Relaxed structures: FeS2

In FeS2, one Fe atom in 8 was replaced by Mn, Co or Ir. All runs used one cell of 24 atoms, in which the atoms and the lattice relaxed.

FeS2 (Pa-3), relaxed in PBE (VASP):
{"group": "Pa-3", "cell": {"a": 5.405}, "sites": [["Fe", "4a", 0, 0, 0], ["S", "8c", 0.1168, 0.6168, 0.8832]]}

Mn substituting for Fe in FeS2 (Pa-3), 1 in 8, spin-polarized, relaxed in PBE (VASP):
{"group": "R-3", "cell": {"a": 7.671, "c": 18.748}, "sites": [["Fe", "3b", 0, 0, 0.5], ["Fe", "9d", 0, 0.5, 0.5], ["Fe", "9e", 0, 0.5, 0], ["Mn", "3a", 0, 0, 0], ["S", "6c", 0, 0, 0.1915], ["S", "6c", 0, 0, 0.3084], ["S", "18f", 0.0104, 0.7559, 0.5637], ["S", "18f", 0.011, 0.7529, 0.0641]]}

Co substituting for Fe in FeS2 (Pa-3), 1 in 8, spin-polarized, relaxed in PBE (VASP):
{"group": "R-3", "cell": {"a": 7.649, "c": 18.715}, "sites": [["Co", "3a", 0, 0, 0], ["Fe", "3b", 0, 0, 0.5], ["Fe", "9d", 0, 0.5, 0.5], ["Fe", "9e", 0, 0.5, 0], ["S", "6c", 0, 0, 0.1908], ["S", "6c", 0, 0, 0.3094], ["S", "18f", 0.0081, 0.7513, 0.0641], ["S", "18f", 0.0087, 0.754, 0.5637]]}

Ir substituting for Fe in FeS2 (Pa-3), 1 in 8, relaxed in PBE (VASP):
{"group": "R-3", "cell": {"a": 7.702, "c": 18.817}, "sites": [["Fe", "3b", 0, 0, 0.5], ["Fe", "9d", 0, 0.5, 0.5], ["Fe", "9e", 0, 0.5, 0], ["Ir", "3a", 0, 0, 0], ["S", "6c", 0, 0, 0.1901], ["S", "6c", 0, 0, 0.3095], ["S", "18f", 0.0067, 0.7535, 0.5632], ["S", "18f", 0.0083, 0.7451, 0.0657]]}
